CrRh4CoAl2 (P4/mmm)

This crystal was built from CrRh4NiGa2 (P4/mmm) by replacing Ga by Al, then replacing Ni by Co.

PBEsol: plane-wave DFT (VASP), gave the structure
SevenNet-l3i5: machine-learned potential, relaxed for itself
r2SCAN: meta-GGA DFT (VASP), relaxed for itself

Computing times, on virtual CPUs of a shared Intel Xeon server
Method | k-points | One run
PBEsol (VASP) | 9×9×6 | not given
r2SCAN (VASP) | 9×9×6 | not given
SevenNet-l3i5 | n/a | under 1 s on 1 CPU
PBEsol+DMFT (w2dynamics) | 10×10×8 | 36 min on 8 CPUs
One run is the wall time to compute the 8-atom cell from scratch, at fixed geometry with those k-points, plus any analysis of its bands, orbitals and charges, which differs between methods. DMFT's k-points and times are for primitive cells, which can have fewer atoms, and one run covers its bands and all the iterations of its loop.

The anisotropy is the energy with the spins across an axis, as a mean over such directions, less that with them along it. Here that axis is the crystal's main axis of symmetry. It is the spin-orbit part alone, with no dipolar or shape energy, for a perfectly ordered crystal at 0 K, from the magnetic force theorem on a finer k-mesh than the one listed (in the first method, 15×15×11). In tests on 17 metals, PBEsol gave the measured sign for 16, but came within a factor of two for only 10. Bulk CrRh4CoAl2 was computed with parallel spins. At its relaxed geometry under PBEsol, one antiparallel start ends about 40 meV per magnetic atom higher, and no other order was tried.

The crystal is tetragonal (P4/mmm). Its primitive cell in POSCAR format:
CrRh4CoAl2
1.0
4.1847 0 0
0 4.1847 0
0 0 5.9417
Cr Co Al Rh
1 1 2 4
Direct
0 0 0
0.5 0.5 0.5
0 0 0.5
0.5 0.5 0
0 0.5 0.2508
0 0.5 0.7492
0.5 0 0.2508
0.5 0 0.7492

At 0 K, SevenNet-l3i5 finds almost no stiffness against one strain.

Property | Method and value
Formation energy (eV/atom) | PBEsol gives −0.466, SevenNet-l3i5 gives −0.559, r2SCAN gives −0.612
Spin moment per atom (μB) | PBEsol gives 0.69, r2SCAN gives 0.63
Volume per atom (Å³) | PBEsol gives 13.01, SevenNet-l3i5 gives 13.43, r2SCAN gives 13.22
Magnetocrystalline anisotropy (positive for an easy axis), in meV/atom | PBEsol gives −0.074

It has no band gap in PBEsol, and the states at the Fermi level are mainly Co d, Rh d and Cr d. Dynamical mean-field theory (PBEsol+DMFT in w2dynamics; U = 7.3 eV and J = 0.88 eV on Co d; U = 4.5 eV and J = 0.7 eV on Cr d; U = 4.5 eV and J = 0.67 eV on Rh d) describes the paramagnet at 600 K. Such results depend on U and J. The paramagnet is a metal whose carriers scatter off the localised d electrons of Co, so no mass enhancement is given. It has unscreened d moments of up to 2.9 μB.